Relaxed structures from a DFT study of Ru on Li's site in LiNbO3 (R3c)

They can include metastable forms and reference structures, such as a clean host or a free molecule. Learned potentials proposed many of the starting structures, and made any amorphous part.

A periodic cell (Li15Nb16O48Ru, charge +2, net moment 1 μB), relaxed in HSE06:
80
Lattice="-5.1376 -8.8986 0 -10.2753 0 0 -5.1376 -2.9662 -9.2559" pbc="T T T"
Ru -5.165 -3.005 -9.005
Nb -17.882 -10.347 -8.584
Nb -12.878 -10.325 -8.594
Nb -15.422 -5.979 -8.568
Nb -10.272 -5.932 -8.546
O -14.454 -10.611 -7.677
O -9.392 -10.606 -7.75
O -17.348 -8.867 -7.652
O -12.204 -8.885 -7.668
O -14.417 -7.237 -7.672
O -9.256 -7.231 -7.673
O -11.911 -6.175 -7.678
O -6.761 -6.135 -7.675
O -14.721 -4.401 -7.666
O -9.657 -4.409 -7.666
O -6.686 -2.854 -7.707
O -11.844 -2.778 -7.666
Li -10.265 -8.874 -6.981
Li -12.787 -4.456 -6.978
Li -7.736 -4.47 -6.966
Li -15.391 -8.902 -6.907
Nb -12.842 -7.393 -6.221
Nb -7.718 -7.403 -6.212
Nb -10.262 -2.972 -6.218
Nb -5.12 -2.974 -6.136
O -16.027 -10.339 -5.373
O -13.853 -8.709 -5.375
O -8.726 -8.718 -5.361
O -16.359 -7.624 -5.353
O -13.466 -5.876 -5.358
O -10.929 -10.351 -5.338
O -11.209 -7.635 -5.333
O -8.337 -5.873 -5.346
O -11.284 -4.273 -5.344
O -6.102 -4.293 -5.298
O -8.628 -3.189 -5.349
O -13.76 -3.131 -5.302
Li -12.88 -10.374 -4.671
Li -17.95 -10.327 -4.679
Li -15.38 -5.962 -4.654
Li -10.274 -5.921 -4.684
Nb -15.41 -8.893 -3.919
Nb -10.298 -8.869 -3.915
Nb -7.705 -4.467 -3.903
Nb -12.813 -4.432 -3.905
O -6.783 -9.128 -3.074
O -14.778 -7.365 -3.059
O -9.263 -1.308 -3.062
O -11.913 -9.101 -3.013
O -9.64 -7.379 -3.021
O -11.833 -5.763 -3.027
O -6.725 -5.762 -3.004
O -9.349 -4.674 -3.015
O -4.19 -4.678 -3.033
O -12.186 -2.942 -2.996
O -7.082 -2.933 -3.016
O -4.14 -1.304 -3.033
Li -12.862 -7.39 -2.395
Li -7.683 -7.444 -2.381
Li -10.248 -2.939 -2.375
Li -5.145 -2.975 -2.344
Nb -2.644 -1.46 -1.655
Nb -10.277 -5.913 -1.636
Nb -5.098 -5.906 -1.629
Nb -7.705 -1.517 -1.632
O -8.354 -8.845 -0.754
O -8.74 -2.8 -0.757
O -13.614 -8.908 -0.684
O -11.303 -7.257 -0.734
O -6.092 -7.308 -0.737
O -13.764 -6.148 -0.735
O -8.649 -6.142 -0.711
O -10.919 -4.413 -0.714
O -5.761 -4.422 -0.73
O -3.58 -2.777 -0.735
O -6.103 -1.69 -0.714
O -11.197 -1.59 -0.715
Li -7.685 -4.416 -0.031
Li -2.6 -4.419 -0.024
Li -5.123 -0.021 -0.013

A periodic cell (Li15Nb16O48Ru, charge +1), relaxed in HSE06:
80
Lattice="-5.1376 -8.8986 0 -10.2753 0 0 -5.1376 -2.9662 -9.2559" pbc="T T T"
Ru -5.149 -2.96 -8.932
Nb -18.002 -10.387 -8.576
Nb -12.796 -10.4 -8.585
Nb -15.411 -5.902 -8.579
Nb -10.271 -5.93 -8.561
O -14.451 -10.64 -7.691
O -17.377 -8.862 -7.686
O -12.201 -8.91 -7.672
O -14.399 -7.207 -7.688
O -9.26 -7.223 -7.677
O -11.902 -6.178 -7.685
O -6.74 -6.122 -7.68
O -9.665 -4.415 -7.672
O -11.882 -2.774 -7.674
O -9.413 -10.497 -7.627
O -14.664 -4.39 -7.627
O -6.753 -2.912 -7.612
Li -15.401 -8.904 -7.004
Li -10.293 -8.832 -6.936
Li -12.769 -4.461 -6.946
Li -7.753 -4.508 -6.936
Nb -10.252 -2.943 -6.251
Nb -12.861 -7.403 -6.245
Nb -7.704 -7.43 -6.243
Nb -5.137 -2.965 -6.144
O -16.04 -10.336 -5.385
O -13.855 -8.722 -5.387
O -8.723 -8.71 -5.355
O -16.35 -7.632 -5.372
O -11.213 -7.647 -5.357
O -13.461 -5.888 -5.358
O -8.317 -5.88 -5.366
O -11.297 -4.262 -5.366
O -10.95 -10.36 -5.293
O -6.096 -4.302 -5.283
O -8.648 -3.195 -5.344
O -13.776 -3.128 -5.285
Li -12.881 -10.381 -4.664
Li -17.963 -10.337 -4.669
Li -15.38 -5.96 -4.666
Li -10.27 -5.925 -4.684
Nb -15.409 -8.894 -3.931
Nb -10.3 -8.871 -3.916
Nb -7.71 -4.478 -3.912
Nb -12.795 -4.432 -3.923
O -6.779 -9.124 -3.08
O -14.777 -7.369 -3.073
O -9.265 -1.312 -3.074
O -11.92 -9.088 -3.01
O -9.648 -7.372 -3.03
O -11.836 -5.753 -3.031
O -6.728 -5.78 -3.003
O -9.34 -4.676 -3.032
O -4.188 -4.68 -3.036
O -12.177 -2.936 -3.005
O -7.086 -2.933 -3.025
O -4.137 -1.292 -3.031
Li -12.858 -7.391 -2.367
Li -7.708 -7.445 -2.37
Li -10.24 -2.962 -2.368
Li -5.134 -2.963 -2.368
Nb -5.102 -5.886 -1.655
Nb -10.273 -5.93 -1.59
Nb -7.697 -1.514 -1.642
Nb -2.612 -1.471 -1.646
O -8.343 -8.846 -0.765
O -13.772 -6.149 -0.75
O -8.726 -2.796 -0.764
O -13.565 -8.884 -0.712
O -6.078 -7.296 -0.725
O -11.295 -7.235 -0.715
O -8.646 -6.159 -0.699
O -10.897 -4.398 -0.715
O -5.771 -4.419 -0.742
O -3.57 -2.787 -0.745
O -6.091 -1.688 -0.728
O -11.203 -1.606 -0.711
Li -10.267 -8.879 -0.019
Li -12.835 -4.45 -0.021
Li -7.713 -4.446 -0.023

A periodic cell (Li15Nb16O48Ru, charge -1), relaxed in HSE06:
80
Lattice="-5.1376 -8.8986 0 -10.2753 0 0 -5.1376 -2.9662 -9.2559" pbc="T T T"
Li -7.726 -7.373 -9.207
Nb -10.359 -5.915 -8.633
Nb -18.03 -10.379 -8.495
Nb -12.835 -10.387 -8.476
Nb -15.39 -5.878 -8.522
O -17.338 -8.839 -7.655
O -9.277 -7.169 -7.66
O -6.751 -6.117 -7.652
O -9.701 -4.382 -7.703
O -14.518 -10.561 -7.615
O -9.342 -10.535 -7.561
O -12.219 -8.864 -7.586
O -14.413 -7.217 -7.648
O -11.944 -6.157 -7.64
O -14.733 -4.422 -7.584
O -11.882 -2.789 -7.641
O -6.764 -2.795 -7.541
Li -15.43 -8.881 -6.985
Li -10.264 -8.837 -6.959
Li -7.766 -4.48 -6.951
Li -12.83 -4.43 -6.935
Nb -10.256 -3.012 -6.269
Nb -12.829 -7.373 -6.223
Nb -7.687 -7.433 -6.226
Nb -5.146 -2.973 -6.233
O -11.291 -4.289 -5.352
O -8.623 -3.299 -5.431
O -16.076 -10.401 -5.31
O -10.896 -10.36 -5.306
O -13.812 -8.728 -5.328
O -8.721 -8.724 -5.331
O -16.342 -7.693 -5.319
O -11.207 -7.603 -5.318
O -13.498 -5.902 -5.307
O -8.313 -5.927 -5.332
O -6.105 -4.301 -5.322
O -13.781 -3.179 -5.313
Li -7.671 -1.574 -4.785
Li -15.435 -5.976 -4.653
Li -12.867 -1.502 -4.673
Li -10.258 -5.906 -4.605
Nb -15.27 -9.085 -3.974
Nb -10.279 -8.886 -3.907
Nb -7.661 -4.476 -3.904
Nb -12.853 -4.41 -3.897
O -9.105 -1.725 -3.431
O -6.661 -5.815 -3.052
O -11.93 -9.109 -3.042
O -9.661 -7.389 -2.995
O -11.834 -5.721 -3.03
O -9.306 -4.717 -3.031
O -4.193 -4.649 -2.991
O -7.002 -2.998 -3.018
O -12.201 -2.893 -3.025
O -4.107 -1.277 -3.007
O -6.705 -9.03 -2.903
O -14.61 -7.391 -2.942
Li -10.272 -3.075 -2.401
Li -12.705 -7.376 -2.31
Li -7.74 -7.359 -2.311
Li -5.171 -2.945 -2.292
Nb -7.904 -1.47 -1.76
Ru -15.303 -8.806 -1.599
Nb -5.083 -5.985 -1.612
Nb -10.298 -5.901 -1.552
Nb -2.586 -1.428 -1.582
O -8.768 -2.795 -0.767
O -13.474 -8.772 -0.7
O -8.378 -8.848 -0.671
O -11.302 -7.227 -0.715
O -10.945 -4.363 -0.723
O -5.745 -4.414 -0.706
O -3.544 -2.754 -0.709
O -6.17 -1.727 -0.713
O -11.15 -1.605 -0.708
O -6.32 -7.092 -0.642
O -13.781 -6.089 -0.645
O -8.712 -6.102 -0.637
Li -5.234 -0.038 -0.051
Li -7.705 -4.452 -0.043

A periodic cell (Li15Nb16O48Ru, net moment 1 μB), relaxed in HSE06:
80
Lattice="-5.1376 -8.8986 0 -10.2753 0 0 -5.1376 -2.9662 -9.2559" pbc="T T T"
Ru -5.167 -2.941 -8.915
Nb -17.988 -10.419 -8.608
Nb -12.777 -10.399 -8.587
Nb -15.392 -5.964 -8.636
Nb -10.275 -5.924 -8.557
O -14.451 -10.638 -7.692
O -12.189 -8.914 -7.664
O -14.39 -7.235 -7.683
O -9.272 -7.224 -7.683
O -11.908 -6.176 -7.685
O -9.655 -4.419 -7.664
O -11.866 -2.795 -7.676
O -9.412 -10.487 -7.619
O -17.401 -8.886 -7.646
O -6.76 -6.139 -7.647
O -14.713 -4.388 -7.606
O -6.78 -2.92 -7.594
Li -15.406 -8.918 -7.014
Li -12.795 -4.465 -6.97
Li -10.269 -8.826 -6.934
Li -7.748 -4.525 -6.935
Nb -7.657 -7.407 -6.298
Nb -10.249 -2.936 -6.258
Nb -12.867 -7.404 -6.243
Nb -5.121 -2.977 -6.178
O -16.044 -10.335 -5.382
O -13.851 -8.731 -5.379
O -16.335 -7.636 -5.362
O -11.225 -7.633 -5.36
O -13.47 -5.888 -5.359
O -11.29 -4.264 -5.368
O -10.947 -10.365 -5.295
O -8.74 -8.663 -5.325
O -8.336 -5.879 -5.346
O -6.098 -4.281 -5.261
O -8.652 -3.189 -5.34
O -13.765 -3.131 -5.289
Li -12.869 -10.39 -4.665
Li -7.699 -10.309 -4.689
Li -15.38 -5.949 -4.667
Li -10.264 -5.933 -4.687
Nb -10.267 -8.892 -3.965
Nb -15.408 -8.889 -3.929
Nb -7.709 -4.513 -3.948
Nb -12.784 -4.419 -3.93
O -6.777 -9.123 -3.073
O -14.766 -7.369 -3.068
O -9.271 -1.311 -3.076
O -11.915 -9.086 -3.011
O -9.675 -7.386 -2.989
O -11.843 -5.752 -3.038
O -6.716 -5.793 -3.01
O -9.348 -4.676 -3.007
O -4.185 -4.671 -3.046
O -7.122 -2.959 -2.992
O -12.166 -2.937 -2.998
O -4.128 -1.307 -3.041
Li -12.839 -7.392 -2.364
Li -7.717 -7.448 -2.382
Li -10.214 -2.961 -2.36
Li -5.145 -2.965 -2.381
Nb -5.099 -5.876 -1.661
Nb -7.654 -1.496 -1.69
Nb -10.24 -5.932 -1.632
Nb -2.612 -1.474 -1.638
O -8.351 -8.847 -0.766
O -13.582 -8.882 -0.701
O -6.085 -7.283 -0.741
O -11.317 -7.208 -0.686
O -8.639 -6.158 -0.692
O -13.78 -6.136 -0.749
O -10.912 -4.395 -0.7
O -5.777 -4.412 -0.744
O -3.569 -2.797 -0.74
O -8.746 -2.729 -0.709
O -6.067 -1.691 -0.726
O -11.226 -1.597 -0.696
Li -10.269 -8.857 -0.023
Li -12.831 -4.464 -0.012
Li -7.718 -4.422 -0.034

A periodic cell (Li15Nb16O48Ru, charge +4, net moment 3 μB), relaxed in DD-RSH-CAM:
80
Lattice="-5.1376 -8.8986 0 -10.2753 0 0 -5.1376 -2.9662 -9.2559" pbc="T T T"
Ru -5.135 -2.964 -9.068
Nb -17.825 -10.335 -8.594
Nb -12.95 -10.268 -8.59
Nb -15.454 -6.081 -8.588
Nb -10.273 -5.93 -8.52
O -9.389 -10.678 -7.787
O -14.821 -4.325 -7.785
O -6.607 -2.795 -7.782
O -12.231 -8.869 -7.665
O -9.242 -7.209 -7.66
O -11.9 -6.193 -7.665
O -6.758 -6.156 -7.671
O -9.685 -4.4 -7.659
O -11.836 -2.768 -7.67
O -14.443 -10.612 -7.636
O -17.373 -8.878 -7.633
O -14.419 -7.205 -7.631
Li -10.279 -8.864 -7.011
Li -12.808 -4.461 -7.02
Li -7.736 -4.471 -7.016
Li -15.409 -8.899 -6.831
Nb -12.838 -7.386 -6.196
Nb -7.731 -7.421 -6.197
Nb -10.257 -2.98 -6.198
Nb -5.136 -2.965 -6.093
O -16.005 -10.351 -5.36
O -13.862 -8.684 -5.361
O -16.377 -7.659 -5.353
O -10.923 -10.35 -5.315
O -8.745 -8.706 -5.349
O -11.217 -7.643 -5.305
O -13.446 -5.871 -5.345
O -8.318 -5.886 -5.312
O -11.29 -4.264 -5.313
O -6.117 -4.285 -5.305
O -13.778 -3.155 -5.307
O -8.64 -3.218 -5.342
Li -12.912 -10.377 -4.695
Li -17.943 -10.315 -4.697
Li -15.373 -5.992 -4.696
Li -10.272 -5.931 -4.723
Nb -15.409 -8.895 -3.916
Nb -10.333 -8.854 -3.913
Nb -7.71 -4.519 -3.915
Nb -12.771 -4.414 -3.916
O -6.768 -9.141 -3.062
O -14.802 -7.366 -3.057
O -9.253 -1.295 -3.058
O -11.902 -9.104 -2.985
O -9.672 -7.367 -3.002
O -6.719 -5.754 -2.977
O -11.819 -5.732 -3
O -9.33 -4.698 -3.002
O -4.172 -4.685 -3.009
O -12.204 -2.939 -2.981
O -7.101 -2.939 -3.011
O -4.133 -1.273 -3.007
Li -7.692 -7.45 -2.433
Li -12.874 -7.409 -2.432
Li -10.25 -2.935 -2.426
Li -5.134 -2.961 -2.329
Nb -10.273 -5.926 -1.675
Nb -5.022 -5.847 -1.686
Nb -7.695 -1.619 -1.684
Nb -2.691 -1.421 -1.681
O -13.708 -8.912 -0.678
O -8.325 -8.832 -0.739
O -5.977 -7.416 -0.674
O -11.299 -7.239 -0.726
O -13.766 -6.17 -0.729
O -8.635 -6.162 -0.717
O -10.894 -4.391 -0.722
O -5.722 -4.448 -0.713
O -8.739 -2.79 -0.738
O -3.568 -2.729 -0.717
O -6.132 -1.722 -0.71
O -11.142 -1.469 -0.673
Li -7.635 -4.401 -0.026
Li -2.642 -4.407 -0.023
Li -5.134 -0.079 -0.026

A periodic cell (Li15Nb16O48Ru, charge +3, net moment 2 μB), relaxed in DD-RSH-CAM:
80
Lattice="-5.1376 -8.8986 0 -10.2753 0 0 -5.1376 -2.9662 -9.2559" pbc="T T T"
Ru -5.168 -2.976 -9.045
Nb -17.834 -10.353 -8.613
Nb -12.933 -10.275 -8.591
Nb -15.435 -6.061 -8.573
Nb -10.277 -5.93 -8.529
O -9.401 -10.685 -7.804
O -14.796 -4.368 -7.753
O -6.647 -2.793 -7.751
O -12.229 -8.863 -7.665
O -9.248 -7.21 -7.664
O -11.9 -6.187 -7.666
O -6.755 -6.169 -7.674
O -9.681 -4.401 -7.664
O -11.835 -2.768 -7.67
O -14.445 -10.607 -7.65
O -17.386 -8.889 -7.645
O -14.416 -7.222 -7.637
Li -10.269 -8.874 -7.006
Li -12.815 -4.463 -7.007
Li -7.735 -4.47 -7.002
Li -15.415 -8.906 -6.847
Nb -12.834 -7.394 -6.197
Nb -7.728 -7.413 -6.202
Nb -10.264 -2.983 -6.201
Nb -5.139 -2.979 -6.113
O -16.007 -10.35 -5.362
O -13.856 -8.691 -5.357
O -8.742 -8.712 -5.356
O -16.373 -7.659 -5.357
O -10.911 -10.357 -5.329
O -11.215 -7.644 -5.315
O -13.446 -5.879 -5.347
O -8.318 -5.892 -5.324
O -11.291 -4.26 -5.323
O -6.123 -4.29 -5.31
O -13.781 -3.163 -5.319
O -8.642 -3.215 -5.346
Li -12.895 -10.381 -4.668
Li -17.945 -10.328 -4.686
Li -15.38 -5.986 -4.669
Li -10.269 -5.926 -4.709
Nb -15.408 -8.894 -3.916
Nb -10.308 -8.866 -3.913
Nb -7.698 -4.479 -3.902
Nb -12.805 -4.424 -3.902
O -6.767 -9.138 -3.061
O -14.802 -7.369 -3.057
O -9.257 -1.292 -3.054
O -11.893 -9.119 -3.01
O -9.667 -7.372 -3.008
O -11.825 -5.737 -3.006
O -6.715 -5.744 -2.99
O -9.336 -4.695 -3.011
O -4.176 -4.687 -3.023
O -12.207 -2.936 -2.989
O -7.109 -2.937 -3.018
O -4.126 -1.278 -3.014
Li -12.877 -7.419 -2.41
Li -7.685 -7.442 -2.412
Li -10.243 -2.936 -2.409
Li -5.146 -2.963 -2.33
Nb -10.27 -5.911 -1.675
Nb -2.664 -1.432 -1.664
Nb -5.065 -5.885 -1.643
Nb -7.712 -1.544 -1.634
O -13.604 -8.895 -0.711
O -8.328 -8.833 -0.746
O -6.036 -7.326 -0.705
O -11.289 -7.235 -0.729
O -13.767 -6.157 -0.733
O -8.646 -6.153 -0.72
O -10.891 -4.39 -0.725
O -5.725 -4.428 -0.719
O -8.737 -2.788 -0.742
O -3.564 -2.734 -0.718
O -6.117 -1.718 -0.714
O -11.166 -1.501 -0.67
Li -7.643 -4.396 -0.036
Li -2.63 -4.416 -0.022
Li -5.123 -0.069 -0.027

A periodic cell (Li15Nb16O48Ru, charge +2, net moment 1 μB), relaxed in DD-RSH-CAM:
80
Lattice="-5.1376 -8.8986 0 -10.2753 0 0 -5.1376 -2.9662 -9.2559" pbc="T T T"
Ru -5.151 -3.001 -9.017
Nb -17.876 -10.345 -8.587
Nb -12.9 -10.305 -8.596
Nb -15.425 -6.006 -8.568
Nb -10.271 -5.933 -8.54
O -9.373 -10.629 -7.754
O -14.441 -10.623 -7.668
O -12.23 -8.877 -7.669
O -14.41 -7.22 -7.662
O -9.247 -7.211 -7.669
O -11.897 -6.192 -7.672
O -6.75 -6.163 -7.675
O -14.759 -4.407 -7.684
O -9.68 -4.409 -7.664
O -11.83 -2.76 -7.671
O -6.665 -2.814 -7.73
O -17.374 -8.874 -7.647
Li -10.266 -8.877 -6.99
Li -12.798 -4.458 -6.99
Li -7.734 -4.464 -6.982
Li -15.395 -8.901 -6.887
Nb -12.838 -7.394 -6.213
Nb -7.719 -7.406 -6.209
Nb -10.265 -2.975 -6.213
Nb -5.124 -2.972 -6.139
O -16.009 -10.343 -5.368
O -13.862 -8.692 -5.367
O -8.734 -8.702 -5.358
O -16.372 -7.646 -5.351
O -13.448 -5.883 -5.353
O -10.906 -10.356 -5.338
O -11.223 -7.65 -5.329
O -8.318 -5.882 -5.339
O -11.291 -4.255 -5.341
O -6.119 -4.273 -5.313
O -13.776 -3.157 -5.308
O -8.645 -3.206 -5.348
Li -12.883 -10.376 -4.672
Li -17.952 -10.33 -4.676
Li -15.384 -5.962 -4.653
Li -10.276 -5.922 -4.687
Nb -15.409 -8.894 -3.917
Nb -10.295 -8.873 -3.91
Nb -7.703 -4.468 -3.905
Nb -12.818 -4.43 -3.902
O -6.766 -9.142 -3.065
O -14.8 -7.371 -3.054
O -9.256 -1.29 -3.059
O -11.896 -9.121 -3.012
O -9.665 -7.377 -3.017
O -11.824 -5.744 -3.021
O -6.713 -5.741 -3.009
O -9.336 -4.693 -3.017
O -4.178 -4.691 -3.035
O -12.21 -2.944 -2.997
O -7.105 -2.935 -3.02
O -4.128 -1.284 -3.033
Li -12.861 -7.395 -2.403
Li -7.679 -7.439 -2.389
Li -10.252 -2.934 -2.383
Li -5.143 -2.974 -2.343
Nb -10.279 -5.912 -1.647
Nb -5.096 -5.913 -1.623
Nb -7.709 -1.523 -1.629
Nb -2.633 -1.449 -1.642
O -8.34 -8.843 -0.753
O -8.743 -2.787 -0.754
O -13.583 -8.907 -0.693
O -6.096 -7.282 -0.734
O -11.303 -7.232 -0.73
O -13.772 -6.16 -0.737
O -8.656 -6.156 -0.714
O -10.896 -4.409 -0.719
O -5.734 -4.424 -0.726
O -3.582 -2.75 -0.726
O -6.117 -1.713 -0.712
O -11.208 -1.6 -0.71
Li -7.674 -4.408 -0.033
Li -2.605 -4.417 -0.028
Li -5.123 -0.031 -0.017

A periodic cell (Li15Nb16O48Ru, charge +1), relaxed in DD-RSH-CAM:
80
Lattice="-5.1376 -8.8986 0 -10.2753 0 0 -5.1376 -2.9662 -9.2559" pbc="T T T"
Ru -5.144 -2.963 -8.956
Nb -17.964 -10.37 -8.574
Nb -12.841 -10.374 -8.578
Nb -15.412 -5.944 -8.575
Nb -10.271 -5.929 -8.557
O -14.454 -10.631 -7.69
O -17.377 -8.863 -7.682
O -12.232 -8.899 -7.669
O -14.399 -7.209 -7.684
O -9.246 -7.203 -7.673
O -11.89 -6.197 -7.678
O -6.731 -6.151 -7.676
O -9.687 -4.41 -7.668
O -11.86 -2.753 -7.673
O -9.375 -10.528 -7.648
O -14.706 -4.41 -7.646
O -6.746 -2.86 -7.636
Li -15.402 -8.901 -6.962
Li -10.283 -8.846 -6.953
Li -12.784 -4.461 -6.959
Li -7.744 -4.492 -6.953
Nb -12.85 -7.404 -6.231
Nb -7.708 -7.42 -6.231
Nb -10.262 -2.956 -6.234
Nb -5.138 -2.965 -6.169
O -16.02 -10.339 -5.371
O -13.863 -8.702 -5.372
O -8.724 -8.695 -5.357
O -11.226 -7.658 -5.355
O -16.362 -7.649 -5.36
O -13.447 -5.895 -5.358
O -8.304 -5.886 -5.364
O -11.301 -4.245 -5.365
O -10.912 -10.357 -5.316
O -6.122 -4.271 -5.309
O -13.793 -3.165 -5.307
O -8.661 -3.204 -5.347
Li -12.868 -10.382 -4.662
Li -17.971 -10.348 -4.666
Li -15.388 -5.946 -4.662
Li -10.271 -5.925 -4.676
Nb -15.409 -8.894 -3.924
Nb -10.293 -8.884 -3.911
Nb -7.702 -4.468 -3.909
Nb -12.815 -4.432 -3.915
O -6.764 -9.142 -3.064
O -14.802 -7.374 -3.057
O -9.256 -1.29 -3.06
O -11.899 -9.116 -3.016
O -9.667 -7.374 -3.03
O -11.826 -5.735 -3.032
O -6.713 -5.749 -3.011
O -9.329 -4.692 -3.033
O -4.181 -4.692 -3.045
O -12.214 -2.94 -3.011
O -7.1 -2.935 -3.037
O -4.129 -1.281 -3.042
Li -12.853 -7.399 -2.372
Li -7.701 -7.436 -2.374
Li -10.25 -2.96 -2.371
Li -5.133 -2.963 -2.365
Nb -10.273 -5.929 -1.613
Nb -5.102 -5.907 -1.633
Nb -7.71 -1.51 -1.627
Nb -2.6 -1.46 -1.629
O -8.333 -8.844 -0.762
O -13.774 -6.159 -0.75
O -8.731 -2.79 -0.761
O -13.523 -8.886 -0.718
O -6.099 -7.261 -0.727
O -11.297 -7.218 -0.721
O -8.657 -6.168 -0.708
O -10.881 -4.404 -0.72
O -5.738 -4.422 -0.734
O -3.58 -2.757 -0.735
O -6.107 -1.715 -0.722
O -11.22 -1.644 -0.717
Li -10.27 -8.885 -0.017
Li -12.839 -4.444 -0.019
Li -7.705 -4.443 -0.021

A periodic cell (Li15Nb16O48Ru, charge -1), relaxed in DD-RSH-CAM:
80
Lattice="-5.1376 -8.8986 0 -10.2753 0 0 -5.1376 -2.9662 -9.2559" pbc="T T T"
Li -7.735 -7.378 -9.192
Nb -10.358 -5.891 -8.62
Nb -18.037 -10.385 -8.502
Nb -12.836 -10.385 -8.486
Nb -15.395 -5.875 -8.525
O -17.365 -8.843 -7.654
O -14.405 -7.2 -7.656
O -9.28 -7.147 -7.668
O -6.741 -6.138 -7.659
O -9.718 -4.375 -7.697
O -14.495 -10.575 -7.616
O -9.327 -10.551 -7.552
O -12.236 -8.863 -7.599
O -11.931 -6.165 -7.64
O -14.758 -4.429 -7.577
O -11.871 -2.761 -7.634
O -6.755 -2.765 -7.547
Li -15.434 -8.88 -6.992
Li -10.259 -8.834 -6.96
Li -7.763 -4.475 -6.943
Li -12.839 -4.42 -6.936
Nb -10.263 -3.003 -6.258
Nb -12.829 -7.371 -6.231
Nb -7.684 -7.436 -6.227
Nb -5.146 -2.969 -6.225
O -11.3 -4.269 -5.35
O -8.643 -3.309 -5.431
O -16.051 -10.395 -5.304
O -10.885 -10.363 -5.299
O -13.824 -8.693 -5.325
O -8.73 -8.704 -5.337
O -16.36 -7.698 -5.315
O -11.222 -7.623 -5.322
O -13.477 -5.9 -5.314
O -8.292 -5.925 -5.337
O -6.123 -4.275 -5.327
O -13.795 -3.192 -5.312
Li -7.664 -1.57 -4.793
Li -15.441 -5.971 -4.659
Li -12.865 -1.509 -4.687
Li -10.259 -5.905 -4.604
Nb -15.253 -9.08 -3.957
Nb -10.277 -8.885 -3.907
Nb -7.667 -4.477 -3.906
Nb -12.857 -4.421 -3.898
O -9.062 -1.692 -3.454
O -6.66 -5.794 -3.06
O -11.905 -9.12 -3.031
O -9.673 -7.389 -3.007
O -11.836 -5.714 -3.03
O -9.305 -4.718 -3.036
O -4.186 -4.666 -2.997
O -7.021 -3.011 -3.01
O -12.223 -2.909 -3.028
O -4.089 -1.251 -3.007
O -6.666 -9.067 -2.885
O -14.648 -7.401 -2.905
Li -10.271 -3.077 -2.404
Li -12.725 -7.379 -2.301
Li -7.721 -7.368 -2.321
Li -5.196 -2.937 -2.274
Nb -7.907 -1.474 -1.762
Ru -15.285 -8.853 -1.575
Nb -5.098 -5.952 -1.599
Nb -10.298 -5.905 -1.557
Nb -2.587 -1.441 -1.584
O -8.767 -2.784 -0.772
O -8.339 -8.857 -0.67
O -13.449 -8.781 -0.696
O -11.312 -7.208 -0.717
O -6.311 -7.075 -0.67
O -10.925 -4.386 -0.718
O -5.734 -4.399 -0.724
O -3.553 -2.74 -0.709
O -11.164 -1.658 -0.718
O -6.163 -1.737 -0.701
O -13.809 -6.102 -0.631
O -8.718 -6.124 -0.649
Li -7.713 -4.458 -0.049
Li -5.239 -0.043 -0.05

A periodic cell (Li15Nb16O48Ru, net moment 1 μB), relaxed in DD-RSH-CAM:
80
Lattice="-5.1376 -8.8986 0 -10.2753 0 0 -5.1376 -2.9662 -9.2559" pbc="T T T"
Ru -5.151 -2.949 -8.942
Nb -17.934 -10.402 -8.611
Nb -12.845 -10.366 -8.573
Nb -15.395 -6.009 -8.645
Nb -10.274 -5.925 -8.558
O -14.459 -10.623 -7.687
O -12.221 -8.902 -7.666
O -14.385 -7.23 -7.681
O -9.27 -7.206 -7.676
O -11.897 -6.187 -7.68
O -9.674 -4.413 -7.664
O -11.847 -2.78 -7.671
O -9.375 -10.526 -7.647
O -17.407 -8.883 -7.636
O -6.76 -6.174 -7.64
O -14.76 -4.395 -7.622
O -6.768 -2.86 -7.639
Li -15.41 -8.913 -6.962
Li -12.826 -4.462 -6.983
Li -7.723 -4.504 -6.963
Li -10.247 -8.856 -6.945
Nb -7.66 -7.391 -6.292
Nb -12.852 -7.402 -6.231
Nb -10.272 -2.965 -6.23
Nb -5.112 -2.976 -6.216
O -16.027 -10.344 -5.371
O -13.86 -8.706 -5.367
O -16.354 -7.651 -5.351
O -11.239 -7.642 -5.35
O -13.46 -5.894 -5.358
O -11.295 -4.256 -5.355
O -10.907 -10.354 -5.323
O -8.75 -8.647 -5.322
O -8.315 -5.871 -5.343
O -6.127 -4.243 -5.291
O -13.781 -3.171 -5.312
O -8.666 -3.188 -5.346
Li -12.848 -10.383 -4.663
Li -7.709 -10.315 -4.684
Li -15.389 -5.929 -4.657
Li -10.255 -5.942 -4.684
Nb -10.253 -8.917 -3.967
Nb -7.696 -4.499 -3.954
Nb -15.409 -8.891 -3.925
Nb -12.822 -4.425 -3.914
O -6.764 -9.139 -3.059
O -9.269 -1.29 -3.059
O -11.899 -9.122 -3.02
O -14.794 -7.375 -3.05
O -9.697 -7.401 -2.993
O -6.705 -5.758 -3.025
O -11.84 -5.737 -3.036
O -9.334 -4.692 -3.022
O -4.188 -4.687 -3.047
O -12.207 -2.944 -3.007
O -7.138 -2.945 -2.998
O -4.117 -1.302 -3.048
Li -12.83 -7.413 -2.363
Li -7.704 -7.441 -2.378
Li -10.223 -2.963 -2.37
Li -5.144 -2.97 -2.364
Nb -10.233 -5.926 -1.675
Nb -7.666 -1.501 -1.679
Nb -5.106 -5.909 -1.626
Nb -2.594 -1.462 -1.622
O -8.345 -8.849 -0.761
O -13.532 -8.878 -0.702
O -6.111 -7.259 -0.735
O -11.328 -7.184 -0.677
O -8.65 -6.171 -0.706
O -13.788 -6.136 -0.741
O -10.882 -4.39 -0.705
O -5.748 -4.418 -0.737
O -3.576 -2.763 -0.73
O -8.733 -2.728 -0.711
O -6.085 -1.713 -0.726
O -11.232 -1.631 -0.701
Li -10.272 -8.86 -0.017
Li -12.827 -4.453 -0.003
Li -7.698 -4.425 -0.022
